Trigonal YbGePBr from first principles

This crystal was modelled from YbGeAsCl (R3m; itself made from YbTe by substitution) by replacing As by P, then replacing Cl by Br.

rev-vdW-DF2: plane-wave DFT (VASP), gave the structure

Computing times, on virtual CPUs of a shared server
Method | k-points | One run
rev-vdW-DF2 (VASP) | 9×9×9 | 2.7 min on 1 CPU
One run is the wall time to compute the 4-atom cell from scratch, at fixed geometry with those k-points, plus any analysis of its bands, orbitals and charges, which differs between methods.

A machine-learned potential finds that this structure, once disturbed, distorts and gains at least 42 meV per atom. The formation energy's elemental references include the Br2 molecule and orthorhombic P. rev-vdW-DF2: The 4f electrons are frozen in the core as in Yb2+, so there are no 4f levels or moments. rev-vdW-DF2 (VASP): With the Yb_2 pseudopotential, volumes can be far from those in all-electron runs with the same functional: YbO's is 5% smaller and YbF2's over 10% smaller, while YbS's is 4% larger.

Trigonal, R3m (No. 160, hexagonal axes), with a = 3.865 Å, c = 23.116 Å
Br 3a (0, 0, 0.4837)
Ge 3a (0, 0, 0.2773)
P 3a (0, 0, 0.9979)
Yb 3a (0, 0, 0.7411)

Yb has 3 Br at 2.84 and 3 P at 2.85 Å; Ge has 3 P at 2.56 Å.

Band gap (eV): rev-vdW-DF2 gives 0.96
Formation energy (eV/atom): rev-vdW-DF2 gives −1.163
Volume per atom (Å³): rev-vdW-DF2 gives 24.93

In rev-vdW-DF2 the gap is indirect; the valence edge is mainly P p, Ge s and Br p.